Crystal record: Ca2HfMnO6 (Fm-3m)

The starting structure is that of Sr2ZrMnO6 (Fm-3m), with Zr replaced by Hf, and Sr replaced by Ca.

VASP relaxed the atoms and the lattice in PBE+U, with PBE PAW potentials (O, Ca_pv, Mn_pv, Hf_pv), a 520 eV cutoff, Gaussian smearing of 0.05 eV, U = 3.9 eV on Mn d and 5×5×5 k-points along the computed cell's own vectors. r2SCAN was run once at that geometry, with no U, from the same starting spins. The spins are collinear and spin–orbit coupling is left out, so no moment has an orbital part. An atom's moment is the part within a sphere round it, so the atoms' moments needn't add up to the cell's. In a test, such moments on V to Ni lay typically 0.2 to 0.4 μB from measured ordered moments. In a test, a search of spin orders like the one below ended with antiparallel spins for three in four known antiferromagnets, and with parallel ones for seven in eight ferromagnets.

Computing times, on virtual CPUs of a shared Intel Xeon server
Method | k-points | Work | Runs | Total CPU time
PBE+U (VASP) | 5×5×5 | 1 cell of 20 atoms, relaxed | 8 | 90 min
r2SCAN (VASP) | 5×5×5 | 1 cell of 20 atoms, fixed geometry | 1 | 41 min
A total includes any relaxation, mostly from another method's geometry, and further runs for band edges, spin states, other properties or references, whose cells and meshes can differ.

A machine-learned potential finds that the relaxed structure, once disturbed, distorts and gains about 79 meV per atom or more. The PBE+U formation energy is against the pure elements, each relaxed by the same method but with no U on Mn. It includes the fitted corrections of Wang et al. (2021) that the Materials Project uses: −0.687 eV for each O and −1.668 eV for each Mn. In a test on known compounds, such values lay typically 0.05 eV per atom from measured enthalpies, and over 0.18 in one case of ten. It doesn't show whether the crystal is stable against other compounds.

Net spin moment of the 20-atom cell: PBE+U gives 0.00 μB, r2SCAN gives 0.00 μB
Formation energy: PBE+U gives −3.099 eV/atom
Volume: PBE+U gives 12.12 Å³ per atom

In PBE+U the state given has antiparallel spins that cancel, and a gap at the computed k-points. Its spins started with sizes of 5 μB on Mn. The cell was doubled to hold this order. The crystal was first relaxed from a start with parallel spins, and two other patterns of signs were then tried at that geometry. The lower lay 16 meV per atom of Mn below the first state, so it was relaxed in its turn and is the one given. The first had parallel spins, with a net moment of 6.00 μB for this cell. An order that wasn't tried may lie lower. The relaxation kept the symmetry of the atoms and their starting spins. Any distortions of under 0.02 Å were then averaged out.

The crystal is cubic (Fm-3m). Its 20-atom cell in fractional coordinates:
a, b, c = 5.555, 5.555, 9.622 Å; α, β, γ = 106.78°, 106.78°, 60°
O 0.1387 0.6204 0.3796
O 0.8796 0.8796 0.1204
O 0.6204 0.1387 0.3796
O 0.3613 0.8796 0.1204
O 0.6204 0.6204 0.3796
O 0.8796 0.3613 0.1204
O 0.6387 0.1204 0.8796
O 0.3796 0.3796 0.6204
O 0.1204 0.6387 0.8796
O 0.8613 0.3796 0.6204
O 0.1204 0.1204 0.8796
O 0.3796 0.8613 0.6204
Ca 0.125 0.125 0.375
Ca 0.375 0.375 0.125
Ca 0.625 0.625 0.875
Ca 0.875 0.875 0.625
Mn 0 0 0
Mn 0.5 0.5 0.5
Hf 0.75 0.75 0.25
Hf 0.25 0.25 0.75

Spin moments in μB, in the same order of atoms:
PBE+U: 0.01 −0.01 0.01 −0.01 0.01 −0.01 −0.01 0.01 −0.01 0.01 −0.01 0.01 0.00 0.00 0.00 0.00 2.96 −2.96 0.00 0.00
r2SCAN: −0.01 0.01 −0.01 0.01 −0.01 0.01 0.01 −0.01 0.01 −0.01 0.01 −0.01 0.00 0.00 0.00 0.00 2.78 −2.78 0.00 0.00